Computed properties of MnFe2Co4Pt2 (P3m1)

MnFe2Co4Pt2 was built from MnFe2Co4Pd2 (P3m1; itself made from Co2Pd by substitution) by replacing Pd by Pt.

How was it computed?
Structure relaxed by PBEsol in our DFT code. Also run on that structure: the hybrid HSE06 (our DFT code). Relaxed separately: the machine-learned potential PET-OMat-S.

Computing times, on virtual CPUs of a shared AMD EPYC server
Method | k-points | One run
PBEsol (our DFT code) | 15×15×2 | 2.1 min on 1 CPU
r2SCAN (GPAW) | 15×15×2 | not given
MS0 (VASP) | 15×15×2 | not given
HSE06 (our DFT code) | 14×14×2 | 83 s on 16 CPUs
PET-OMat-S | n/a | under 1 s on 1 CPU
PBEsol+DMFT (w2dynamics) | 20×20×2 | not given
One run is the wall time to compute the 9-atom cell from scratch, at fixed geometry with those k-points, plus any analysis of its bands, orbitals and charges, which differs between methods. DMFT's k-points and times are for primitive cells, which can have fewer atoms, and one run covers its bands and all the iterations of its loop.

The formation energy's elemental references include antiferromagnetic fcc Mn. HSE06 tends to make a metal's bands too wide and its moments too large, so a GGA is often nearer to measurement. The density of states is a broadened average over interpolated bands, and can be 20% or more from the value at the Fermi level itself. The spins were started parallel, and another order may lie lower.

Where are the atoms?
The crystal is trigonal (P3m1). Its primitive cell in POSCAR format:
MnFe2Co4Pt2
1.0
2.6172 0 0
-1.3086 2.2666 0
0 0 18.2992
Mn Fe Co Pt
1 2 4 2
Direct
0 0 0.3335
0.3333 0.6667 0.5428
0.3333 0.6667 0.8856
0.3333 0.6667 0.2278
0.6667 0.3333 0.1248
0.6667 0.3333 0.4366
0.6667 0.3333 0.7818
0 0 0.005
0 0 0.662

What is known of its stability?
At 0 K, PBEsol finds a vibration that is very soft or unstable. In PBEsol it is unstable against its elements.

What does the calculation predict?
Property | Method and value
Formation energy (eV/atom) | PBEsol gives 0.088, PET-OMat-S gives 0.033
Spin moment per atom (μB) | PBEsol gives 1.61, HSE06 gives 2.05
Volume per atom (Å³) | PBEsol gives 12.06, PET-OMat-S gives 12.62
Bulk modulus (GPa) | PET-OMat-S gives 160
Density of states at E_F (states/eV per atom) | PBEsol gives 1.29, HSE06 gives 0.32
Highest phonon at Γ (cm⁻¹) | PBEsol gives 275, PET-OMat-S gives 266

It has no band gap in PBEsol, and the states at the Fermi level are mainly Co d and Fe d. It has none in HSE06 either. Dynamical mean-field theory (PBEsol+DMFT in w2dynamics; U = 7.3 eV and J = 0.88 eV on Co d; U = 6.6 eV and J = 0.82 eV on Fe d; U = 6 eV and J = 0.76 eV on Mn d) describes the paramagnet at 600 K. Such results depend on U and J. The paramagnet is a bad metal, in which d electrons of Mn and Fe scatter too strongly to form quasiparticles, so it has no mass enhancement. It has unscreened d moments of up to 2.7 μB.